Crystal record: V2PtNi8 (C2/m)

The starting structure is a calculated one from the Alexandria database (agm005940858).

Method
VASP relaxed the cell in PBEsol, with PBE PAW potentials (V_sv, Ni, Pt), a 500 eV cutoff, Gaussian smearing of 0.1 eV. A copy was also relaxed with the machine-learned potential SevenNet-l3i5.

Computing times, on virtual CPUs of a shared Intel Xeon server
Method | k-points | One run
PBEsol (VASP) | 10×6×10 | 2.5 min on 12 CPUs
r2SCAN (VASP) | 10×6×10 | 5 min on 16 CPUs
SevenNet-l3i5 | n/a | 1 s on 1 CPU
One run is the wall time to compute the 11-atom cell from scratch, at fixed geometry with those k-points, plus any analysis of its bands, orbitals and charges, which differs between methods.

The properties listed below are for a state with no moment on Ni. The density of states is a broadened average over interpolated bands, and can be 20% or more from the value at the Fermi level itself.

Properties
Formation energy (eV/atom): PBEsol gives −0.218, SevenNet-l3i5 gives −0.252
Volume per atom (Å³): PBEsol gives 11.13, SevenNet-l3i5 gives 11.48
Bulk modulus (GPa): SevenNet-l3i5 gives 226
Density of states within 0.4 eV of E_F (states/eV per atom): PBEsol gives 1.17

It has no band gap in PBEsol, and the states at the Fermi level are mainly Ni d.

Stability
At 0 K, SevenNet-l3i5 finds no imaginary vibration in a supercell of 22 atoms.

Structure
data_V2PtNi8
_symmetry_space_group_name_H-M 'C2/m'
_symmetry_Int_Tables_number 12
_cell_length_a 12.818
_cell_length_b 3.549
_cell_length_c 5.573
_cell_angle_alpha 90
_cell_angle_beta 104.92
_cell_angle_gamma 90
loop_
_atom_site_label
_atom_site_fract_x
_atom_site_fract_y
_atom_site_fract_z
V1 0.6426 0 0.1929
Ni1 0.0909 0 0.4584
Ni2 0.816 0 0.0948
Ni3 0.2702 0 0.3641
Ni4 0.4513 0 0.2745
Pt1 0 0 0